Trigonal CaPd4O8 from first principles

This crystal was derived from BaNi4O8 (R-3m) by replacing Ni by Pd, then replacing Ba by Ca.

How was it computed?
We optimised the atoms and lattice with plane-wave r2SCAN in our DFT code, keeping the symmetry. For comparison we relaxed it with the hybrid HSE06 (our DFT code) and the machine-learned potential MACE-MPA-0.

Computing times, on virtual CPUs of a shared AMD EPYC server
Method | k-points | One run
r2SCAN (our DFT code) | 6×6×6 | 50 s on 1 CPU
r2SCAN (VASP) | 6×6×6 | not given
v2-sregTM (VASP) | 6×6×6 | not given
r2SCAN (our DFT code, second run) | 6×6×6 | 30 s on 1 CPU
HISS+SOC (our DFT code) | 6×6×6 | 3.2 min on 16 CPUs
HSE06 (our DFT code) | 6×6×6 | 43 s on 8 CPUs
MACE-MPA-0 | n/a | under 1 s on 1 CPU
PBEsol+DMFT (w2dynamics) | 8×8×8 | not given
One run is the wall time to compute the 13-atom cell from scratch, at fixed geometry with those k-points, plus any analysis of its bands, orbitals and charges, which differs between methods. DMFT's k-points and times are for primitive cells, which can have fewer atoms, and one run covers its bands and all the iterations of its loop.

A machine-learned potential finds that this structure, once disturbed, distorts and gains at least 15 meV per atom. HSE06 tends to make a metal's bands too wide and its moments too large, so a GGA is often nearer to measurement. The density of states is a broadened average over interpolated bands, and can be 20% or more from the value at the Fermi level itself.

Where are the atoms?
Trigonal, R-3m (No. 166, hexagonal axes), with a = 6.179 Å, c = 16.627 Å
O 6c (0, 0, 0.2267), 18h (0.1553, 0.3107, 0.1039)
Pd 3b (0, 0, 1/2), 9d (0, 1/2, 1/2)
Ca 3a (0, 0, 0)

What does the calculation predict?
Property | Method and value
Formation energy (eV/atom) | r2SCAN gives −0.830, HSE06 gives −0.612, MACE-MPA-0 gives −0.923
Volume per atom (Å³) | r2SCAN gives 14.09, HSE06 gives 14.12, MACE-MPA-0 gives 14.31
Density of states within 0.4 eV of E_F (states/eV per atom) | r2SCAN gives 0.74, HSE06 gives 0.54

It has no band gap in r2SCAN, and the states at the Fermi level are mainly Pd d and O p. It has none in HSE06 either. Dynamical mean-field theory (PBEsol+DMFT in w2dynamics; U = 5.2 eV and J = 0.7 eV on Pd d; a static U of 8 eV on O p) describes the paramagnet at 600 K. Such results depend on U and J, and a gap is typically 0.6 eV off. The paramagnet is an insulator, whose states are 49% Pd d just below the gap and 0% just above. It has a gap of about 0.8 eV and unscreened d moments of up to 1.6 μB.

What is known of its stability?
At 0 K, PBEsol in our DFT code finds a vibration that is very soft or unstable.